Monoclinic SrCaZr2Nb4O16 from first principles

SrCaZr2Nb4O16 was derived from CaZrNb2O8 (C2; itself made from SmNbO4 by substitution) by replacing 50% of the Ca by Sr in an ordered pattern.

How was it computed?
VASP relaxed the cell in PBE, with PBE PAW potentials (O, Ca_sv, Sr_sv, Zr_sv, Nb_sv), a 520 eV cutoff, Gaussian smearing of 0.02 eV. That geometry also served for the hybrid HSE06@PBE (GPAW). A copy was also relaxed with the machine-learned potential MACE-MPA-0.

Computing times, on virtual CPUs of a shared server
Method | k-points | One run
PBE (VASP) | 3×3×3 | not given
rSCAN (VASP) | 3×3×3 | not given
HSE06@PBE (GPAW) | 2×2×2 | 4 min on 8 CPUs
MACE-MPA-0 | n/a | under 1 s on 1 CPU
One run is the wall time to compute the 24-atom cell from scratch, at fixed geometry with those k-points, plus any analysis of its bands, orbitals and charges, which differs between methods.

Where are the atoms?
Monoclinic, C2 (No. 5), with a = 7.579 Å, b = 11.055 Å, c = 7.075 Å, β = 92.1°
O 4c (0.016, 0.2058, 0.775), 4c (0.016, 0.7098, 0.259), 4c (0.215, 0.2761, 0.470), 4c (0.274, 0.2787, 0.031), 4c (0.222, 0.0490, 0.533), 4c (0.211, 0.5469, 0.035), 4c (0.056, 0.4645, 0.704), 4c (0.059, 0.9665, 0.192)
Sr 2b (0, 0.8798, 1/2)
Ca 2a (0, 0.3783, 0)
Zr 4c (0.248, 0.1224, 0.245)
Nb 4c (0.250, 0.6416, 0.249), 2b (0, 0.3630, 1/2), 2a (0, 0.8560, 0)

What does the calculation predict?
Property | Method and value
Band gap (eV) | PBE gives 3.17, HSE06@PBE gives 5.15
Formation energy (eV/atom) | PBE gives −2.982, MACE-MPA-0 gives −3.037
Volume per atom (Å³) | PBE gives 12.34, MACE-MPA-0 gives 12.58
Bulk modulus (GPa) | MACE-MPA-0 gives 133

In PBE the gap is indirect; the valence edge is mainly O p; the conduction edge is mainly Nb d and Zr d.

What is known of its stability?
At 0 K, MACE-MPA-0 finds no imaginary vibration at the zone centre.